Relaxed structures: Sr2SnO4

In Sr2SnO4, one Sr atom in 8 was replaced by Zr, Ta or W. All runs used one cell of 28 atoms, in which the atoms and the lattice relaxed.

Sr2SnO4 (Cmce), relaxed in PBEsol:
{"group": "Cmce", "cell": {"a": 5.709, "b": 12.401, "c": 5.836}, "sites": [["O", "8e", 0.25, 0.021, 0.25], ["O", "8f", 0, 0.1638, 0.9437], ["Sn", "4a", 0, 0, 0], ["Sr", "8f", 0, 0.147, 0.5149]]}

Zr substituting for Sr in Sr2SnO4 (Cmce), 1 in 8, relaxed in PBEsol:
28
Lattice="2.7447 -6.1969 -0.0693 5.8529 0.2342 5.7476 -5.8829 -0.1175 5.778" pbc="T T T"
O 1.302 -5.609 1.541
O 2.999 -1.868 2.328
Sr -0.254 -1.933 2.718
Sn -0.199 -6.179 2.822
Sr 2.9 -4.251 2.894
O -0.466 -4.206 3.378
O 1.174 -0.271 3.972
O -1.641 -0.308 4.525
O 4.109 -0.16 4.509
O 2.596 -4.141 5.312
Zr 6.052 -4.378 5.588
Sr 0.203 -4.259 5.675
Sr -3.049 -1.935 5.671
Sn 0.07 0.045 5.723
Sr 2.928 -1.82 5.854
Sn -5.713 -0.119 5.864
O 5.426 -2.681 6.184
O 0.222 -1.919 6.232
O 4.628 -5.662 6.657
O -1.368 -5.375 7.074
O 1.531 -5.835 7.366
O 3.099 -1.792 8.32
Sn -0.232 -6.179 8.565
Sr 2.91 -4.218 8.635
Sr -0.307 -1.789 8.655
O -0.26 -4.181 9.361
O 1.213 -0.156 9.695
O 2.251 -4.063 11.049

Zr substituting for Sr in Sr2SnO4 (Cmce), 1 in 8, relaxed in r2SCAN:
28
Lattice="2.7365 -6.2585 -0.0549 5.7974 0.2059 5.7854 -5.8196 -0.1122 5.8088" pbc="T T T"
O 1.321 -5.789 1.523
O 2.906 -1.879 2.402
Sr -0.204 -1.931 2.711
Sn -0.186 -6.239 2.836
Sn 5.609 -6.117 2.833
Sr 2.768 -4.307 2.94
O -0.334 -4.238 3.332
O 1.168 -0.217 4.029
O -1.629 -0.255 4.517
O 4.089 -0.184 4.524
O -3.481 -4.371 5.396
O 2.573 -4.196 5.404
Zr 6.039 -4.482 5.634
Sr 0.169 -4.316 5.694
Sr -2.831 -1.996 5.758
Sn 0.053 0.048 5.757
Sr 2.94 -1.857 5.896
Sn -5.571 -0.124 5.892
O 5.365 -2.807 6.234
O 0.074 -1.944 6.206
O 4.579 -5.781 6.72
O -1.369 -5.379 7.195
O 1.496 -5.944 7.394
O 3.01 -1.825 8.405
Sr 2.846 -4.271 8.678
Sr -0.262 -1.819 8.725
O -0.11 -4.233 9.419
O 1.173 -0.06 9.712

Zr substituting for Sr in Sr2SnO4 (Cmce), 1 in 8, relaxed in HSE06:
28
Lattice="2.7468 -6.2319 -0.0643 5.8525 0.2286 5.7591 -5.8709 -0.1156 5.7777" pbc="T T T"
O 1.3 -5.664 1.541
O 2.963 -1.855 2.341
Sr -0.223 -1.944 2.697
Sn -0.185 -6.207 2.83
Sr 2.876 -4.272 2.912
O -0.424 -4.235 3.367
O 1.172 -0.238 3.986
O -1.641 -0.278 4.527
O 4.086 -0.168 4.508
O 2.598 -4.182 5.346
Zr 6.06 -4.445 5.599
Sr 0.203 -4.278 5.682
Sr -2.989 -1.965 5.673
Sn 0.065 0.046 5.728
Sn -2.916 -6.33 5.8
Sr 2.947 -1.839 5.872
O 5.424 -2.769 6.199
O 0.181 -1.913 6.22
O 4.616 -5.72 6.681
O -1.363 -5.389 7.098
O 1.524 -5.884 7.374
O 3.1 -1.782 8.349
Sn -0.226 -6.204 8.576
Sr 2.927 -4.243 8.618
Sr -0.293 -1.791 8.678
O -0.218 -4.219 9.368
O 1.224 -0.117 9.694
O 2.287 -4.128 11.065

Ta substituting for Sr in Sr2SnO4 (Cmce), 1 in 8, relaxed in PBEsol:
28
Lattice="3.1849 -6.3111 -0.0558 6.1566 -0.0438 5.7795 -6.0765 0.1863 5.7001" pbc="T T T"
O 4.748 -5.689 1.827
O 2.801 -2.013 2.4
Sr 0.322 -1.855 2.673
Sr 2.904 -4.394 2.794
O 0.426 -4.173 3.334
O -1.278 -0.299 3.891
O -4.357 -0.207 4.43
O 1.957 -0.273 4.684
O 3.775 -4.245 5.099
O -2.614 -4.051 5.212
Sn -2.904 -6.033 5.646
Ta 5.692 -4.65 5.591
Sr -0.161 -4.289 5.657
Sr -2.794 -1.741 5.687
Sn -0.073 -0.013 5.724
Sr 3.537 -1.848 5.764
O 5.815 -2.974 6.349
O -0.292 -1.978 6.3
O 7.055 -5.612 6.616
O 1.519 -5.597 6.943
O 4.556 -5.706 7.224
O 2.878 -1.914 8.107
Sn 6.257 -6.178 8.537
Sr 3.063 -4.325 8.622
Sr 0.405 -1.82 8.632
Sn -2.917 0.133 8.619
O 0.481 -4.144 9.593
O -1.17 -0.284 9.677

Ta substituting for Sr in Sr2SnO4 (Cmce), 1 in 8, relaxed in r2SCAN:
28
Lattice="3.1785 -6.3575 -0.058 6.1471 -0.0409 5.7862 -6.0761 0.1836 5.7164" pbc="T T T"
O 4.775 -5.7 1.85
O 2.819 -2.004 2.418
Sr 0.305 -1.86 2.693
Sr 2.882 -4.421 2.754
O 0.363 -4.21 3.322
O -1.306 -0.268 3.902
O -4.374 -0.186 4.426
O 1.959 -0.265 4.682
O 3.768 -4.294 5.099
O -2.641 -4.107 5.27
Ta 5.689 -4.692 5.594
Sn -2.911 -6.096 5.652
Sr -0.153 -4.328 5.675
Sr -2.81 -1.756 5.689
Sn -0.076 -0.003 5.727
Sr 3.513 -1.878 5.772
O -0.272 -1.98 6.266
O 5.806 -3.025 6.358
O 7.039 -5.655 6.635
O 1.528 -5.665 6.975
O 4.541 -5.776 7.225
O 2.879 -1.915 8.145
Sn 6.228 -6.218 8.544
Sr 3.087 -4.355 8.648
Sr 0.377 -1.84 8.635
Sn -2.91 0.139 8.65
O 0.486 -4.186 9.619
O -1.174 -0.276 9.717

Ta substituting for Sr in Sr2SnO4 (Cmce), 1 in 8, relaxed in HSE06:
28
Lattice="3.1934 -6.3222 -0.0528 6.1815 -0.0426 5.7956 -6.1061 0.177 5.7213" pbc="T T T"
O 4.807 -5.655 1.869
O 2.821 -1.988 2.41
Sr 0.324 -1.859 2.674
Sr 2.908 -4.409 2.796
O 0.398 -4.203 3.344
O -1.316 -0.3 3.888
O -4.381 -0.203 4.43
O 1.99 -0.271 4.696
O 3.798 -4.272 5.113
O -2.636 -4.084 5.225
Sn -2.917 -6.053 5.629
Ta 5.707 -4.681 5.617
Sr -0.163 -4.304 5.686
Sr -2.811 -1.753 5.705
Sn -0.086 -0.011 5.749
Sr 3.557 -1.857 5.787
O -0.295 -1.97 6.312
O 5.825 -3.015 6.378
O 7.059 -5.639 6.66
O 1.524 -5.622 6.991
O 4.56 -5.733 7.246
O 2.87 -1.895 8.13
Sn 6.266 -6.191 8.563
Sr 3.079 -4.324 8.637
Sr 0.393 -1.838 8.653
Sn -2.927 0.136 8.662
O 0.482 -4.175 9.655
O -1.179 -0.282 9.712

W substituting for Sr in Sr2SnO4 (Cmce), 1 in 8, relaxed in PBEsol:
28
Lattice="2.9685 -6.2658 -0.012 5.8068 -0.0473 5.9299 -5.9224 0.0177 6.0458" pbc="T T T"
O 1.465 -6.174 1.608
O 2.34 -1.953 2.391
Sr -0.188 -1.914 2.765
Sr 2.568 -4.313 2.942
Sn -2.954 0.009 3.017
O 0.026 -4.23 3.441
O -1.32 -0.346 4.448
O -4.243 -0.342 4.542
O 4.684 -6.168 4.751
W 5.028 -4.225 5.226
O 3.076 -4.291 5.525
O -2.586 -4.167 5.601
Sr -0.096 -4.43 5.875
Sr -2.926 -1.876 5.968
Sn -0.068 -0.113 6.042
Sn -2.884 -6.147 6.053
Sr 2.94 -1.693 6.134
O 0.154 -2.102 6.318
O 5.311 -2.946 6.417
O 1.293 -6.061 7.293
O 4.162 -6.119 7.646
O -1.336 -5.245 7.956
O 2.832 -2.149 8.591
Sr 0.18 -1.894 8.889
Sn -2.98 -0.081 8.944
Sr 2.956 -4.511 9.13
O 0.456 -4.091 10.063
O -1.41 -0.433 10.149
